Relaxed structures: LaMnSi

In LaMnSi, every Mn atom was replaced by Cr, Fe or Co. Each began in the structure of LaMnSi, and the atoms and the lattice relaxed within its symmetry.

LaMnSi (P4/nmm), spin-polarized, relaxed in PBEsol (VASP):
{"group": "P4/nmm", "origin": 2, "cell": {"a": 3.987, "c": 7.452}, "sites": [["La", "2c", 0.25, 0.25, 0.3237], ["Mn", "2a", 0.25, 0.75, 0], ["Si", "2c", 0.25, 0.25, 0.8243]]}
